MnRhSi (Pnma)

The starting structure is Materials Project mp-22565.

VASP relaxed the atoms and the lattice in PBE, with PBE PAW potentials (Si, Mn_pv, Rh_pv), a 520 eV cutoff, Gaussian smearing of 0.1 eV and 5×7×4 k-points along the computed cell's own vectors. The spins are collinear and spin–orbit coupling is left out, so no moment has an orbital part. An atom's moment is the part within a sphere round it, so the atoms' moments needn't add up to the cell's. In a test, such moments on V to Ni lay typically 0.2 to 0.4 μB from measured ordered moments. In a test, a search of spin orders like the one below ended with antiparallel spins for three in four known antiferromagnets, and with parallel ones for seven in eight ferromagnets.

Computing times, on virtual CPUs of a shared Intel Xeon server
Method | k-points | Work | Runs | Total CPU time
PBE (VASP) | 5×7×4 | 1 cell of 12 atoms, relaxed | 6 | 3 h
A total includes any relaxation, mostly from another method's geometry, and further runs for band edges, spin states, other properties or references, whose cells and meshes can differ.

The PBE formation energy is against the pure elements, each relaxed by the same method, and has no fitted corrections. In a test on known compounds, such values lay typically 0.05 eV per atom from measured enthalpies, and over 0.18 in one case of ten. It doesn't show whether the crystal is stable against other compounds.

Net spin moment of the 12-atom cell: PBE gives 13.89 μB
Formation energy: PBE gives −0.566 eV/atom
Volume: PBE gives 13.77 Å³ per atom

In PBE the state given has parallel spins, and no gap or one of under 0.1 eV. Its spins started with sizes of 4 μB on Mn. The crystal was first relaxed from a start with parallel spins, and two other patterns of signs were then tried at that geometry. The first state is the one given. The nearest other had antiparallel spins that cancel, and lay 45 meV per atom of Mn above it. An order that wasn't tried may lie lower. The relaxation kept the symmetry of the atoms and their starting spins. Any distortions of under 0.02 Å were then averaged out.

The crystal is orthorhombic (Pnma). Its 12-atom cell in extended XYZ format, in Å:
12
Lattice="5.9774 0 0 0 3.8139 0 0 0 7.2472" pbc="T T T"
Si 1.572 0.953 6.365
Si 4.56 0.953 4.505
Si 4.406 2.86 0.882
Si 1.417 2.86 2.742
Mn 2.803 2.86 4.945
Mn 0.186 0.953 1.322
Mn 5.792 2.86 5.925
Mn 3.174 0.953 2.302
Rh 3.953 0.953 6.78
Rh 0.964 0.953 4.091
Rh 5.013 2.86 3.156
Rh 2.025 2.86 0.467

Spin moments in μB, in the same order of atoms:
PBE: −0.08 −0.08 −0.08 −0.08 3.34 3.34 3.34 3.34 0.19 0.19 0.19 0.19